Trigonal InSbNAs from first principles

InSbNAs was built from InGaNP (P3m1; itself made from GaN by substitution) by replacing P by As, then replacing Ga by Sb.

How was it computed?
Structure relaxed by PBE in the program Quantum ESPRESSO. Relaxed separately: the machine-learned potential PET-OMat-S and r2SCAN (VASP).

Computing times, on virtual CPUs of a shared server
Method | k-points | One run
PBE (Quantum ESPRESSO) | 11×11×6 | 2.9 min on 4 CPUs
r2SCAN (VASP) | 11×11×6 | not given
HSE06 (VASP) | 6×6×3 | not given
PET-OMat-S | n/a | under 1 s on 1 CPU
One run is the wall time to compute the 4-atom cell from scratch, at fixed geometry with those k-points, plus any analysis of its bands, orbitals and charges, which differs between methods.

A machine-learned potential finds that this structure, once disturbed, distorts and gains at least 158 meV per atom. The density of states is a broadened average over interpolated bands, and can be 20% or more from the value at the Fermi level itself. The orbitals' densities at the program's own Fermi level add up to more than the PBE density of states. Two such values in three are over 10% too low, and some by half.

Where are the atoms?
The crystal is trigonal, P3m1 (No. 156), with a = 4.166 Å, c = 6.219 Å. Its sites are N 1b (1/3, 2/3, 0.603); As 1a (0, 0, 0.126); Sb 1a (0, 0, 0.560); In 1b (1/3, 2/3, 0.961).

What does the calculation predict?
Formation energy (eV/atom): PBE gives 0.349, PET-OMat-S gives 0.352, r2SCAN gives 0.277
Volume per atom (Å³): PBE gives 23.36, PET-OMat-S gives 23.37, r2SCAN gives 22.61
Bulk modulus (GPa): PET-OMat-S gives 60
Density of states at E_F (states/eV per atom): PBE gives 0.06
Shear modulus (GPa): PET-OMat-S gives 11
Debye temperature from elasticity (K): PET-OMat-S gives 166

It has no band gap in PBE. Local-orbital PBE in the program CP2K disagrees on the Debye temperature from elasticity, giving 213 K.

What is known of its stability?
At 0 K, local-orbital PBE in the program CP2K finds no imaginary vibration at the zone centre, though PET-OMat-S finds it unstable, with imaginary vibration in a supercell of 32 atoms (down to 233i cm⁻¹). In PBE it is unstable against its elements.